Relaxed structures: PdS

In PdS, one Pd atom in 16 (site 3 of 3) was replaced by Al, Ni or Bi. All runs used one cell of 32 atoms, in which the atoms and the lattice relaxed.

PdS (P42/m), relaxed in PBE0:
{"group": "P4_2/m", "cell": {"a": 6.452, "c": 6.616}, "sites": [["Pd", "2c", 0, 0.5, 0], ["Pd", "2e", 0, 0, 0.25], ["Pd", "4j", 0.2561, 0.4665, 0.5], ["S", "8k", 0.1927, 0.6919, 0.2281]]}

Al substituting for Pd (site 3 of 3) in PdS (P42/m), 1 in 16, relaxed in r2SCAN:
32
Lattice="6.494 6.4378 0 6.5147 -6.4585 0 -0.0103 6.4481 -6.6551" pbc="T T T"
S 7.763 1.999 -5.119
S 5.236 4.428 -5.132
S 11.753 4.413 -5.124
S 7.754 8.411 -5.136
Pd 6.502 -0.02 -5.025
Pd 6.495 6.424 -5.007
S 4.491 1.215 -4.864
S 1.993 5.207 -4.878
S 4.486 7.678 -4.877
S 8.495 5.184 -4.84
Pd 1.659 3.443 -3.352
Pd 4.821 2.984 -3.336
Pd 11.325 2.973 -3.319
Pd 8.164 3.433 -3.303
Pd 3.227 6.439 -3.339
Pd 9.732 6.429 -3.316
S 8.506 -1.264 -1.815
S 4.497 1.23 -1.778
S 10.996 1.205 -1.791
S 8.498 5.196 -1.777
Pd 6.506 -0.024 -1.648
Pd 6.491 6.428 -1.63
S 5.247 -2.02 -1.523
S 1.259 2.01 -1.536
S 7.764 1.963 -1.52
S 5.249 4.423 -1.531
Pd 6.503 -3.25 0
Pd 9.969 -1.767 0
Pd 3.468 -1.687 0
Pd 9.538 1.64 0
Al 3.096 2.026 0
Pd 6.51 3.195 0

Al substituting for Pd (site 3 of 3) in PdS (P42/m), 1 in 16, relaxed in PBEsol:
32
Lattice="6.428 6.3637 0 6.4478 -6.3834 0 -0.0099 6.3735 -6.6048" pbc="T T T"
S 7.686 1.966 -5.079
S 5.175 4.383 -5.103
S 11.622 4.37 -5.092
S 7.682 8.308 -5.105
Pd 6.435 -0.018 -4.993
Pd 6.431 6.348 -4.971
S 4.45 1.209 -4.822
S 1.967 5.138 -4.837
S 8.402 5.116 -4.798
S 4.46 7.591 -4.818
Pd 4.769 2.969 -3.312
Pd 11.207 2.959 -3.292
Pd 1.642 3.383 -3.328
Pd 8.079 3.373 -3.276
Pd 3.194 6.363 -3.313
Pd 9.632 6.353 -3.292
S 8.411 -1.258 -1.806
S 4.47 1.217 -1.787
S 10.888 1.199 -1.783
S 8.405 5.128 -1.768
Pd 6.441 -0.025 -1.634
Pd 6.425 6.355 -1.612
S 5.185 -1.99 -1.502
S 7.692 1.934 -1.5
S 1.248 1.976 -1.526
S 5.184 4.38 -1.513
Pd 6.44 -3.218 0
Pd 3.414 -1.672 0
Pd 9.848 -1.729 0
Pd 9.46 1.628 0
Al 3.096 2.022 0
Pd 6.434 3.156 0

Al substituting for Pd (site 3 of 3) in PdS (P42/m), 1 in 16, relaxed in r2SCAN+rVV10:
32
Lattice="6.4673 6.414 0 6.4846 -6.4314 0 -0.0087 6.4227 -6.6328" pbc="T T T"
S 7.733 1.989 -5.1
S 5.212 4.414 -5.112
S 11.7 4.403 -5.104
S 7.724 8.378 -5.116
Pd 6.474 -0.018 -5.009
Pd 6.469 6.4 -4.993
S 1.984 5.183 -4.864
S 4.47 7.649 -4.864
S 4.473 1.214 -4.849
S 8.458 5.164 -4.826
Pd 4.798 2.976 -3.324
Pd 11.274 2.967 -3.309
Pd 1.655 3.426 -3.341
Pd 8.131 3.417 -3.292
Pd 3.215 6.414 -3.328
Pd 9.691 6.405 -3.305
S 8.467 -1.258 -1.806
S 4.479 1.226 -1.768
S 10.949 1.205 -1.784
S 8.46 5.174 -1.769
Pd 6.477 -0.023 -1.64
Pd 6.465 6.405 -1.623
S 5.221 -2.009 -1.521
S 1.257 1.997 -1.533
S 7.733 1.955 -1.516
S 5.224 4.412 -1.529
Pd 6.474 -3.238 0
Pd 3.449 -1.684 0
Pd 9.922 -1.748 0
Pd 9.501 1.638 0
Al 3.088 2.021 0
Pd 6.481 3.186 0

Ni substituting for Pd (site 3 of 3) in PdS (P42/m), 1 in 16, relaxed in r2SCAN:
32
Lattice="6.435 6.4864 0 6.4322 -6.4835 0 0.0014 6.4849 -6.5948" pbc="T T T"
S 7.756 1.981 -5.134
S 5.202 4.466 -5.079
S 11.623 4.513 -5.087
S 7.667 8.478 -5.08
Pd 6.45 0.011 -4.957
Pd 6.409 6.489 -4.963
S 4.395 7.753 -4.895
S 4.459 1.261 -4.786
S 1.978 5.216 -4.812
S 8.408 5.252 -4.797
Pd 3.209 0.009 -3.27
Pd 4.765 3.038 -3.269
Pd 11.198 3.039 -3.326
Pd 1.671 3.441 -3.281
Pd 8.105 3.443 -3.314
Pd 3.211 6.494 -3.325
S 8.406 -1.233 -1.798
S 10.893 1.263 -1.808
S 8.411 5.217 -1.783
S 4.393 1.269 -1.7
Pd 6.408 0.004 -1.632
Pd 6.452 6.496 -1.638
S 5.2 -2.018 -1.516
S 1.323 1.979 -1.46
S 7.666 1.993 -1.515
S 5.189 4.511 -1.508
Pd 6.471 -3.257 0
Pd 3.422 -1.702 0
Pd 9.847 -1.638 0
Ni 2.999 1.657 0
Pd 9.445 1.669 0
Pd 6.43 3.253 0

Ni substituting for Pd (site 3 of 3) in PdS (P42/m), 1 in 16, relaxed in PBEsol:
32
Lattice="6.362 6.4164 0 6.3631 -6.4174 0 -0.0006 6.4169 -6.5352" pbc="T T T"
S 7.683 1.95 -5.094
S 5.134 4.423 -5.038
S 11.485 4.471 -5.046
S 7.588 8.379 -5.039
Pd 6.38 0.011 -4.914
Pd 6.333 6.42 -4.919
S 1.946 5.15 -4.763
S 4.35 7.681 -4.848
S 4.417 1.255 -4.738
S 8.304 5.187 -4.747
Pd 11.07 3.02 -3.297
Pd 1.656 3.386 -3.25
Pd 8.018 3.385 -3.285
Pd 3.174 6.426 -3.296
Pd 3.174 0.009 -3.239
Pd 4.707 3.021 -3.238
S 8.305 -1.23 -1.788
S 10.779 1.255 -1.797
S 8.309 5.149 -1.772
S 4.351 1.264 -1.688
Pd 6.333 0.003 -1.616
Pd 6.38 6.428 -1.621
S 5.134 -1.994 -1.497
S 7.589 1.962 -1.497
S 5.122 4.471 -1.489
S 1.32 1.951 -1.441
Pd 6.402 -3.223 0
Pd 3.366 -1.695 0
Pd 9.72 -1.625 0
Ni 2.987 1.646 0
Pd 9.357 1.65 0
Pd 6.359 3.218 0

Ni substituting for Pd (site 3 of 3) in PdS (P42/m), 1 in 16, relaxed in r2SCAN+rVV10:
32
Lattice="6.4064 6.4577 0 6.4052 -6.4565 0 0.0006 6.4571 -6.5722" pbc="T T T"
S 7.726 1.97 -5.115
S 5.176 4.448 -5.059
S 11.569 4.495 -5.067
S 7.636 8.438 -5.06
Pd 6.423 0.011 -4.94
Pd 6.38 6.46 -4.945
S 4.377 7.723 -4.882
S 4.442 1.258 -4.773
S 1.966 5.19 -4.798
S 8.368 5.226 -4.782
Pd 3.196 0.009 -3.258
Pd 4.742 3.027 -3.257
Pd 11.147 3.027 -3.315
Pd 1.665 3.423 -3.27
Pd 8.071 3.423 -3.303
Pd 3.197 6.466 -3.314
S 8.367 -1.231 -1.79
S 10.848 1.259 -1.8
S 8.372 5.19 -1.775
S 4.376 1.266 -1.691
Pd 6.379 0.003 -1.627
Pd 6.423 6.468 -1.632
S 5.175 -2.009 -1.513
S 1.32 1.969 -1.457
S 7.635 1.981 -1.513
S 5.164 4.494 -1.505
Pd 6.443 -3.243 0
Pd 3.404 -1.699 0
Pd 9.801 -1.634 0
Ni 2.99 1.653 0
Pd 9.407 1.663 0
Pd 6.402 3.239 0

Ni substituting for Pd (site 3 of 3) in PdS (P42/m), 1 in 16, relaxed in PBE0:
32
Lattice="6.4211 6.4569 0 6.418 -6.4537 0 0.0016 6.4553 -6.5821" pbc="T T T"
S 7.726 1.976 -5.119
S 5.191 4.447 -5.075
S 11.6 4.487 -5.08
S 7.65 8.442 -5.076
Pd 6.433 0.01 -4.945
Pd 6.4 6.458 -4.949
S 4.396 7.713 -4.865
S 4.445 1.252 -4.778
S 1.976 5.199 -4.798
S 8.392 5.227 -4.786
Pd 3.202 0.008 -3.269
Pd 4.764 3.013 -3.269
Pd 11.184 3.015 -3.313
Pd 1.657 3.439 -3.279
Pd 8.076 3.44 -3.303
Pd 3.204 6.463 -3.313
S 8.391 -1.229 -1.796
S 10.864 1.254 -1.804
S 8.395 5.201 -1.784
S 4.394 1.258 -1.717
Pd 6.398 0.003 -1.633
Pd 6.434 6.466 -1.637
S 5.19 -2.008 -1.507
S 1.307 1.975 -1.463
S 7.649 1.986 -1.507
S 5.181 4.486 -1.502
Pd 6.453 -3.242 0
Pd 3.426 -1.679 0
Pd 9.839 -1.626 0
Ni 2.981 1.643 0
Pd 9.413 1.655 0
Pd 6.416 3.238 0

Ni substituting for Pd (site 3 of 3) in PdS (P42/m), 1 in 16, relaxed in HSE06:
32
Lattice="6.4211 6.4572 0 6.4181 -6.4541 0 0.0015 6.4556 -6.582" pbc="T T T"
S 7.727 1.976 -5.119
S 5.191 4.447 -5.075
S 11.6 4.488 -5.08
S 7.65 8.442 -5.076
Pd 6.433 0.01 -4.945
Pd 6.4 6.459 -4.949
S 4.396 7.714 -4.864
S 4.445 1.253 -4.778
S 1.975 5.199 -4.798
S 8.392 5.227 -4.786
Pd 3.202 0.008 -3.269
Pd 4.764 3.014 -3.269
Pd 11.183 3.016 -3.313
Pd 1.657 3.438 -3.279
Pd 8.076 3.439 -3.303
Pd 3.204 6.463 -3.313
S 8.39 -1.229 -1.796
S 10.865 1.254 -1.804
S 8.395 5.2 -1.784
S 4.395 1.258 -1.718
Pd 6.398 0.003 -1.633
Pd 6.434 6.466 -1.637
S 5.19 -2.008 -1.507
S 1.307 1.974 -1.463
S 7.649 1.986 -1.506
S 5.18 4.486 -1.502
Pd 6.453 -3.242 0
Pd 3.425 -1.68 0
Pd 9.838 -1.626 0
Ni 2.982 1.643 0
Pd 9.414 1.655 0
Pd 6.416 3.238 0

Bi substituting for Pd (site 3 of 3) in PdS (P42/m), 1 in 16, relaxed in r2SCAN:
32
Lattice="6.6179 6.4793 0 6.6223 -6.4838 0 -0.0022 6.4815 -6.7158" pbc="T T T"
S 11.995 4.441 -5.158
S 5.33 4.486 -5.187
S 7.898 8.47 -5.188
S 7.71 2.011 -5.067
Pd 6.596 -0.039 -5.012
Pd 6.664 6.445 -4.993
S 4.557 1.205 -4.946
S 8.656 5.214 -4.897
S 2.057 5.26 -4.907
S 4.702 7.631 -4.719
Pd 4.935 2.99 -3.414
Pd 1.665 3.468 -3.399
Pd 9.933 6.44 -3.406
Pd 9.935 -0.041 -3.31
Pd 11.556 2.987 -3.301
Pd 8.285 3.466 -3.317
S 4.704 1.15 -1.996
S 8.658 -1.268 -1.819
S 11.177 1.203 -1.77
S 8.677 5.258 -1.808
Pd 6.666 -0.037 -1.723
Pd 6.593 6.443 -1.704
S 1.09 2.014 -1.649
S 5.374 4.443 -1.558
S 5.332 -1.996 -1.529
S 7.901 1.989 -1.528
Pd 6.544 -3.257 0
Pd 3.539 -1.635 0
Pd 10.189 -1.601 0
Pd 9.687 1.643 0
Bi 3.209 2.192 0
Pd 6.623 3.208 0

Bi substituting for Pd (site 3 of 3) in PdS (P42/m), 1 in 16, relaxed in PBEsol:
32
Lattice="6.556 6.4139 0 6.5478 -6.4055 0 0.0041 6.4097 -6.6539" pbc="T T T"
S 11.864 4.412 -5.116
S 5.271 4.454 -5.144
S 7.834 8.376 -5.146
Pd 6.528 -0.034 -4.957
S 7.633 1.989 -5.023
S 4.518 1.207 -4.892
S 2.035 5.194 -4.854
Pd 6.605 6.379 -4.941
S 8.567 5.153 -4.847
S 4.672 7.557 -4.656
Pd 4.881 2.987 -3.382
Pd 1.657 3.409 -3.366
Pd 9.836 6.376 -3.376
Pd 9.831 -0.033 -3.278
Pd 11.432 2.991 -3.272
Pd 8.209 3.413 -3.288
S 4.668 1.148 -1.998
S 8.563 -1.257 -1.807
S 11.07 1.211 -1.762
S 8.587 5.198 -1.8
Pd 6.601 -0.031 -1.713
Pd 6.532 6.376 -1.697
S 1.081 1.985 -1.631
S 5.267 -1.956 -1.51
S 7.83 1.966 -1.508
S 5.312 4.407 -1.538
Pd 6.474 -3.217 0
Pd 3.483 -1.61 0
Pd 10.063 -1.559 0
Pd 9.608 1.635 0
Bi 3.204 2.16 0
Pd 6.55 3.176 0

Bi substituting for Pd (site 3 of 3) in PdS (P42/m), 1 in 16, relaxed in r2SCAN+rVV10:
32
Lattice="6.5917 6.4598 0 6.5883 -6.4563 0 0.0017 6.4581 -6.6864" pbc="T T T"
S 5.307 4.474 -5.16
S 7.869 8.442 -5.162
S 11.939 4.437 -5.132
Pd 6.566 -0.036 -4.988
S 7.682 2.002 -5.043
Pd 6.637 6.424 -4.973
S 4.538 1.208 -4.924
S 2.049 5.237 -4.888
S 8.619 5.197 -4.88
S 4.682 7.607 -4.705
Pd 4.907 2.987 -3.395
Pd 1.667 3.45 -3.382
Pd 9.889 6.423 -3.389
Pd 9.887 -0.035 -3.297
Pd 11.497 2.989 -3.291
Pd 8.257 3.452 -3.304
S 4.681 1.148 -1.981
S 8.618 -1.261 -1.807
S 11.128 1.21 -1.762
S 8.639 5.238 -1.798
Pd 6.636 -0.034 -1.714
Pd 6.568 6.423 -1.699
S 1.092 2 -1.643
S 5.349 4.436 -1.555
S 5.305 -1.984 -1.526
S 7.867 1.983 -1.524
Pd 6.514 -3.245 0
Pd 3.521 -1.63 0
Pd 10.142 -1.575 0
Pd 9.647 1.646 0
Bi 3.201 2.195 0
Pd 6.593 3.202 0
